Relaxed structures from a DFT study of In on Al's site in AlN (P63mc); neutral

They can include metastable forms, forms that only their symmetry keeps from distorting, and reference structures, such as a clean host or a free molecule. Many lattices were held, and may come from another functional.

A supercell with the defect (35 Al, 1 In and 36 N atoms), relaxed in r2SCAN:
72
Lattice="9.3154 0 0 4.6577 8.0673 0 0 0 9.952" pbc="T T T"
Al 3.135 1.787 0.007
Al 6.181 1.787 0.007
In 9.316 1.793 0.013
Al 4.658 4.482 0.005
Al 7.753 4.511 0.007
Al 10.878 4.511 0.007
Al 6.231 7.148 0.007
Al 12.4 7.149 0.007
Al 9.315 7.171 -0.001
N 3.098 1.788 1.909
N 6.212 1.788 1.909
N 4.655 4.48 1.901
N 7.765 4.477 1.909
N 10.861 4.477 1.909
N 6.208 7.174 1.909
N 9.313 7.169 1.9
N 12.418 7.174 1.909
N 9.313 1.791 2.126
Al 4.657 0.893 2.493
Al 3.105 3.585 2.493
Al 6.21 3.585 2.493
Al 4.657 6.275 2.493
Al 7.765 6.276 2.493
Al 10.865 6.276 2.493
Al 1.573 0.884 2.553
Al 7.742 0.884 2.553
Al 9.315 3.609 2.554
N 1.57 0.89 4.438
N 4.66 0.896 4.387
N 7.75 0.89 4.438
N 3.11 3.589 4.387
N 6.21 3.589 4.387
N 9.318 3.605 4.438
N 4.66 6.274 4.387
N 7.767 6.278 4.386
N 10.868 6.278 4.386
Al 3.118 1.798 4.986
Al 6.198 1.798 4.986
Al 9.315 1.793 4.987
Al 4.658 4.482 4.984
Al 7.752 4.49 4.986
Al 10.879 4.49 4.986
Al 6.212 7.157 4.986
Al 9.315 7.171 4.983
Al 12.419 7.157 4.986
N 3.117 1.8 6.869
N 6.193 1.8 6.869
N 9.313 1.791 6.902
N 4.655 4.48 6.884
N 7.745 4.487 6.869
N 10.881 4.488 6.869
N 6.207 7.151 6.869
N 9.313 7.169 6.883
N 12.419 7.151 6.869
Al 1.579 0.881 7.43
Al 7.736 0.881 7.43
Al 9.315 3.616 7.43
Al 4.657 0.898 7.473
Al 3.106 3.586 7.471
Al 6.209 3.586 7.471
Al 4.657 6.273 7.471
Al 7.761 6.273 7.473
Al 10.869 6.273 7.473
N 1.711 0.808 9.298
N 7.609 0.809 9.298
N 9.318 3.767 9.298
N 4.66 0.897 9.368
N 3.105 3.586 9.374
N 6.215 3.586 9.374
N 4.66 6.28 9.374
N 7.767 6.278 9.368
N 10.869 6.278 9.368

A supercell with the defect (95 Al, 1 In and 96 N atoms), relaxed in r2SCAN:
192
Lattice="12.4205 0 0 6.2102 10.7565 0 0 0 14.928" pbc="T T T"
Al 3.148 1.786 0.007
Al 6.21 1.795 0.01
Al 9.273 1.786 0.007
In 12.422 1.794 0.008
Al 4.658 4.482 0.007
Al 7.762 4.482 0.007
Al 10.852 4.523 0.008
Al 13.989 4.523 0.007
Al 6.21 7.17 0.007
Al 9.314 7.17 0.01
Al 12.42 7.175 0.004
Al 15.527 7.17 0.01
Al 7.79 9.825 0.007
Al 17.051 9.826 0.007
Al 10.871 9.858 0.004
Al 13.97 9.858 0.004
N 3.103 1.79 1.91
N 6.21 1.794 1.91
N 9.316 1.79 1.91
N 4.655 4.48 1.907
N 7.764 4.48 1.907
N 10.87 4.482 1.91
N 13.97 4.482 1.91
N 6.21 7.173 1.907
N 9.313 7.17 1.91
N 12.42 7.17 1.906
N 15.526 7.17 1.91
N 7.764 9.862 1.91
N 10.867 9.86 1.906
N 13.973 9.86 1.906
N 17.076 9.862 1.91
N 12.42 1.792 2.123
Al 4.66 0.895 2.499
Al 7.76 0.895 2.499
Al 3.103 3.584 2.5
Al 6.21 3.586 2.496
Al 9.318 3.584 2.5
Al 4.658 6.274 2.496
Al 7.762 6.274 2.496
Al 10.867 6.277 2.5
Al 13.974 6.277 2.499
Al 6.21 8.966 2.5
Al 9.317 8.962 2.499
Al 12.421 8.964 2.494
Al 15.524 8.962 2.499
Al 1.575 0.883 2.552
Al 10.846 0.884 2.552
Al 12.42 3.611 2.552
N 1.569 0.887 4.437
N 4.66 0.897 4.397
N 7.762 0.897 4.397
N 10.852 0.887 4.436
N 3.104 3.585 4.4
N 6.211 3.586 4.394
N 9.317 3.585 4.4
N 12.421 3.605 4.437
N 4.658 6.275 4.394
N 7.763 6.275 4.394
N 10.867 6.276 4.397
N 13.974 6.276 4.397
N 6.211 8.966 4.4
N 9.316 8.963 4.397
N 12.421 8.964 4.392
N 15.525 8.963 4.397
Al 3.113 1.794 5.001
Al 6.21 1.794 4.984
Al 9.307 1.794 5.001
Al 12.42 1.793 4.983
Al 4.659 4.482 4.984
Al 7.762 4.482 4.984
Al 10.862 4.488 5.001
Al 13.978 4.488 5.001
Al 6.21 7.17 4.984
Al 9.314 7.17 4.984
Al 12.42 7.172 4.984
Al 15.526 7.171 4.984
Al 7.766 9.852 5.001
Al 10.869 9.859 4.984
Al 13.972 9.859 4.984
Al 17.075 9.852 5.001
N 3.109 1.794 6.894
N 6.21 1.793 6.881
N 9.311 1.794 6.894
N 12.42 1.792 6.887
N 4.659 4.483 6.88
N 7.76 4.483 6.88
N 10.864 4.484 6.895
N 13.976 4.484 6.895
N 6.21 7.168 6.88
N 9.314 7.17 6.881
N 12.42 7.172 6.881
N 15.526 7.17 6.881
N 7.763 9.855 6.894
N 10.869 9.859 6.881
N 13.971 9.859 6.881
N 17.077 9.855 6.894
Al 1.552 0.897 7.473
Al 4.661 0.895 7.473
Al 7.759 0.895 7.473
Al 10.869 0.897 7.473
Al 3.11 3.588 7.474
Al 6.21 3.586 7.472
Al 9.31 3.588 7.474
Al 12.42 3.585 7.473
Al 4.658 6.274 7.472
Al 7.762 6.274 7.472
Al 10.868 6.279 7.473
Al 13.973 6.279 7.473
Al 6.21 8.958 7.474
Al 9.319 8.961 7.473
Al 12.42 8.964 7.473
Al 15.522 8.961 7.473
N 1.553 0.897 9.375
N 4.662 0.894 9.367
N 7.759 0.894 9.367
N 10.869 0.897 9.375
N 3.111 3.589 9.365
N 6.211 3.587 9.369
N 9.31 3.589 9.365
N 12.421 3.586 9.375
N 4.659 6.275 9.369
N 7.763 6.275 9.369
N 10.869 6.28 9.367
N 13.973 6.28 9.367
N 6.211 8.958 9.365
N 9.321 8.962 9.367
N 12.421 8.964 9.37
N 15.521 8.962 9.367
Al 3.112 1.796 9.947
Al 9.308 1.796 9.947
Al 10.861 4.487 9.947
Al 13.979 4.486 9.947
Al 7.764 9.852 9.947
Al 17.077 9.852 9.947
Al 6.21 1.793 9.958
Al 12.42 1.793 9.966
Al 4.659 4.483 9.961
Al 7.761 4.483 9.961
Al 6.21 7.169 9.961
Al 9.315 7.171 9.958
Al 12.42 7.172 9.96
Al 15.526 7.171 9.958
Al 10.869 9.86 9.96
Al 13.972 9.86 9.96
N 3.119 1.799 11.837
N 9.3 1.799 11.837
N 10.854 4.491 11.837
N 13.986 4.491 11.837
N 7.764 9.843 11.837
N 17.076 9.843 11.837
N 6.21 1.795 11.853
N 12.42 1.792 11.88
N 4.659 4.483 11.859
N 7.76 4.483 11.859
N 6.21 7.168 11.859
N 9.312 7.169 11.853
N 12.42 7.171 11.858
N 15.528 7.169 11.853
N 10.867 9.86 11.858
N 13.973 9.86 11.858
Al 1.583 0.878 12.408
Al 4.663 0.898 12.444
Al 7.758 0.898 12.444
Al 10.838 0.879 12.408
Al 3.105 3.586 12.44
Al 6.21 3.585 12.447
Al 9.315 3.586 12.44
Al 12.42 3.621 12.408
Al 4.658 6.275 12.447
Al 7.763 6.275 12.447
Al 10.864 6.279 12.444
Al 13.977 6.278 12.444
Al 6.21 8.963 12.44
Al 9.317 8.959 12.444
Al 12.421 8.964 12.448
Al 15.524 8.959 12.444
N 1.718 0.8 14.277
N 10.705 0.802 14.277
N 4.684 0.894 14.343
N 7.738 0.894 14.343
N 3.103 3.584 14.347
N 6.211 3.587 14.348
N 9.318 3.584 14.346
N 12.42 3.778 14.277
N 4.659 6.274 14.348
N 7.762 6.274 14.348
N 10.858 6.299 14.343
N 13.984 6.299 14.343
N 9.331 8.943 14.343
N 15.511 8.943 14.343
N 6.211 8.967 14.346
N 12.421 8.964 14.346

A supercell with the defect (35 Al, 1 In and 36 N atoms), relaxed in HSE06 with r2SCAN's correction to the forces for the k-mesh:
72
Lattice="9.3133 0 0 4.6567 8.0656 0 0 0 9.9491" pbc="T T T"
Al 3.134 1.786 0.007
Al 6.18 1.786 0.007
In 9.313 1.792 0.014
Al 4.657 4.481 0.005
Al 7.752 4.51 0.007
Al 10.875 4.51 0.007
Al 6.229 7.148 0.007
Al 12.398 7.148 0.007
Al 9.313 7.17 -0.001
N 3.098 1.787 1.909
N 6.211 1.787 1.909
N 4.654 4.479 1.901
N 7.763 4.476 1.909
N 10.859 4.476 1.909
N 6.207 7.172 1.909
N 9.311 7.167 1.9
N 12.415 7.172 1.909
N 9.311 1.79 2.119
Al 4.656 0.893 2.492
Al 3.104 3.584 2.492
Al 6.209 3.584 2.492
Al 4.656 6.273 2.491
Al 7.763 6.274 2.492
Al 10.863 6.274 2.492
Al 1.572 0.884 2.552
Al 7.741 0.884 2.552
Al 9.313 3.608 2.552
N 1.569 0.89 4.436
N 4.659 0.896 4.386
N 7.749 0.89 4.436
N 3.109 3.588 4.386
N 6.209 3.588 4.386
N 9.316 3.604 4.436
N 4.659 6.273 4.386
N 7.766 6.277 4.385
N 10.866 6.277 4.385
Al 3.117 1.798 4.985
Al 6.196 1.798 4.985
Al 9.313 1.793 4.985
Al 4.657 4.481 4.982
Al 7.75 4.489 4.985
Al 10.877 4.489 4.984
Al 6.211 7.156 4.984
Al 9.313 7.17 4.981
Al 12.416 7.156 4.984
N 3.116 1.8 6.868
N 6.192 1.8 6.868
N 9.311 1.79 6.9
N 4.654 4.479 6.882
N 7.743 4.486 6.868
N 10.879 4.486 6.868
N 6.205 7.15 6.868
N 12.416 7.15 6.868
N 9.311 7.167 6.88
Al 1.578 0.881 7.428
Al 7.734 0.881 7.428
Al 9.313 3.615 7.428
Al 4.656 0.898 7.471
Al 3.106 3.585 7.469
Al 6.207 3.585 7.469
Al 4.656 6.272 7.469
Al 7.759 6.272 7.471
Al 10.867 6.272 7.471
N 1.706 0.811 9.298
N 7.612 0.811 9.298
N 9.316 3.761 9.298
N 4.659 0.896 9.365
N 3.104 3.585 9.372
N 6.214 3.585 9.372
N 4.659 6.279 9.372
N 7.765 6.277 9.365
N 10.866 6.276 9.365

A supercell with the defect (35 Al, 1 In and 36 N atoms), relaxed in PBEsol with r2SCAN's correction to the forces for the k-mesh:
72
Lattice="9.3391 0 0 4.6695 8.0879 0 0 0 9.9644" pbc="T T T"
Al 3.142 1.793 0.007
Al 6.198 1.793 0.007
In 9.34 1.798 0.016
Al 4.67 4.493 0.004
Al 7.773 4.521 0.007
Al 10.906 4.521 0.007
Al 6.245 7.167 0.007
Al 12.434 7.167 0.007
N 3.106 1.792 1.912
N 6.227 1.792 1.912
N 4.667 4.491 1.905
N 7.784 4.488 1.912
N 10.889 4.488 1.912
N 6.223 7.191 1.913
N 9.336 7.187 1.903
N 12.449 7.192 1.912
N 9.336 1.795 2.127
Al 4.669 0.895 2.495
Al 3.113 3.594 2.495
Al 6.226 3.594 2.495
Al 4.669 6.29 2.495
Al 7.785 6.292 2.495
Al 10.893 6.292 2.495
Al 1.578 0.886 2.555
Al 7.761 0.886 2.554
Al 9.339 3.619 2.555
N 1.574 0.892 4.444
N 4.672 0.898 4.393
N 7.77 0.892 4.444
N 3.118 3.599 4.394
N 6.226 3.599 4.394
N 9.342 3.615 4.444
N 4.672 6.29 4.394
N 7.788 6.294 4.393
N 10.896 6.294 4.393
Al 3.126 1.803 4.991
Al 6.213 1.803 4.991
Al 9.339 1.798 4.989
Al 4.67 4.494 4.989
Al 7.771 4.502 4.991
Al 10.907 4.502 4.991
Al 6.228 7.175 4.991
Al 9.339 7.19 4.989
Al 12.451 7.175 4.991
N 3.125 1.805 6.88
N 6.208 1.805 6.88
N 9.336 1.795 6.907
N 4.667 4.491 6.894
N 7.764 4.498 6.88
N 10.909 4.499 6.88
N 6.222 7.169 6.88
N 9.336 7.187 6.892
N 12.451 7.169 6.88
Al 1.581 0.884 7.437
Al 7.758 0.884 7.437
Al 9.339 3.623 7.437
Al 4.669 0.9 7.482
Al 3.114 3.595 7.48
Al 6.224 3.595 7.48
Al 4.669 6.289 7.48
Al 7.781 6.289 7.482
Al 10.897 6.289 7.482
N 1.71 0.814 9.311
N 7.635 0.814 9.312
N 9.342 3.772 9.311
N 4.672 0.899 9.381
N 3.113 3.595 9.387
N 6.231 3.596 9.387
N 4.672 6.296 9.387
N 7.787 6.294 9.381
N 10.897 6.294 9.381
Al 9.339 7.19 9.963
